Relaxed structures: Ni4AgCuSn2

Shear strain was applied to Ni4AgCuSn2 between [100] and [001]. The strain is the decrease of the right angle between them, in hundredths of a radian. Indices refer to the conventional cell of the ordered crystal (P4/mmm). On the cubic axes of the simpler crystal in which Cu and Ag aren't told apart, [001] is of the type <100> and [100] is of the type <110>. Only the atoms relaxed in the strained cells.

Ni4AgCuSn2 (P4/mmm), +0.75% shear strain between [100] and [001], relaxed in PBE (VASP):
{"group": "P2/m", "cell": {"a": 4.222, "b": 4.222, "c": 6.354, "beta": 90.43}, "sites": [["Ag", "1a", 0, 0, 0], ["Cu", "1h", 0.5, 0.5, 0.5], ["Ni", "2m", 0.4996, 0, 0.2641], ["Ni", "2n", 0.0002, 0.5, 0.736], ["Sn", "1c", 0, 0, 0.5], ["Sn", "1e", 0.5, 0.5, 0]]}

Ni4AgCuSn2 (P4/mmm), +1.5% shear strain between [100] and [001], relaxed in PBE (VASP):
{"group": "P2/m", "cell": {"a": 4.222, "b": 4.222, "c": 6.354, "beta": 90.86}, "sites": [["Ag", "1a", 0, 0, 0], ["Cu", "1h", 0.5, 0.5, 0.5], ["Ni", "2m", 0.4991, 0, 0.2641], ["Ni", "2n", 0.0004, 0.5, 0.7359], ["Sn", "1c", 0, 0, 0.5], ["Sn", "1e", 0.5, 0.5, 0]]}

Ni4AgCuSn2 (P4/mmm), +2.25% shear strain between [100] and [001], relaxed in PBE (VASP):
{"group": "P2/m", "cell": {"a": 4.223, "b": 4.222, "c": 6.354, "beta": 91.29}, "sites": [["Ag", "1a", 0, 0, 0], ["Cu", "1h", 0.5, 0.5, 0.5], ["Ni", "2m", 0.4987, 0, 0.2641], ["Ni", "2n", 0.0006, 0.5, 0.7359], ["Sn", "1c", 0, 0, 0.5], ["Sn", "1e", 0.5, 0.5, 0]]}
